Relaxed structures: ScInO3

Biaxial strain was applied to ScInO3 in the (0001) plane. Positive strain is tensile. Indices refer to the conventional cell of the ordered crystal (R-3). The atoms and the rest of the lattice relaxed, so that the only stress is the imposed one.

ScInO3 (R-3), relaxed in PBEsol (VASP):
{"group": "R-3", "cell": {"a": 5.457, "c": 15.199}, "sites": [["In", "3a", 0, 0, 0], ["In", "3b", 0, 0, 0.5], ["O", "18f", 0.0054, 0.3011, 0.5954], ["Sc", "6c", 0, 0, 0.3031]]}

ScInO3 (R-3), -1% biaxial strain in the (0001) plane, relaxed in PBEsol (VASP):
{"group": "R-3", "cell": {"a": 5.402, "c": 15.324}, "sites": [["In", "3a", 0, 0, 0], ["In", "3b", 0, 0, 0.5], ["O", "18f", 0.0056, 0.3015, 0.5951], ["Sc", "6c", 0, 0, 0.3037]]}

ScInO3 (R-3), -0.5% biaxial strain in the (0001) plane, relaxed in PBEsol (VASP):
{"group": "R-3", "cell": {"a": 5.429, "c": 15.261}, "sites": [["In", "3a", 0, 0, 0], ["In", "3b", 0, 0, 0.5], ["O", "18f", 0.0055, 0.7042, 0.5953], ["Sc", "6c", 0, 0, 0.3034]]}

ScInO3 (R-3), +0.5% biaxial strain in the (0001) plane, relaxed in PBEsol (VASP):
{"group": "R-3", "cell": {"a": 5.484, "c": 15.138}, "sites": [["In", "3a", 0, 0, 0], ["In", "3b", 0, 0, 0.5], ["O", "18f", 0.0053, 0.301, 0.5956], ["Sc", "6c", 0, 0, 0.3028]]}

ScInO3 (R-3), +1% biaxial strain in the (0001) plane, relaxed in PBEsol (VASP):
{"group": "R-3", "cell": {"a": 5.511, "c": 15.077}, "sites": [["In", "3a", 0, 0, 0], ["In", "3b", 0, 0, 0.5], ["O", "18f", 0.0052, 0.7044, 0.5957], ["Sc", "6c", 0, 0, 0.3025]]}

ScInO3 (R-3), +1% biaxial strain in the (0001) plane, other dimensions held, relaxed in PBEsol (VASP):
{"group": "R-3", "cell": {"a": 5.511, "c": 15.199}, "sites": [["In", "3a", 0, 0, 0], ["In", "3b", 0, 0, 0.5], ["O", "18f", 0.0049, 0.7047, 0.5959], ["Sc", "6c", 0, 0, 0.3032]]}
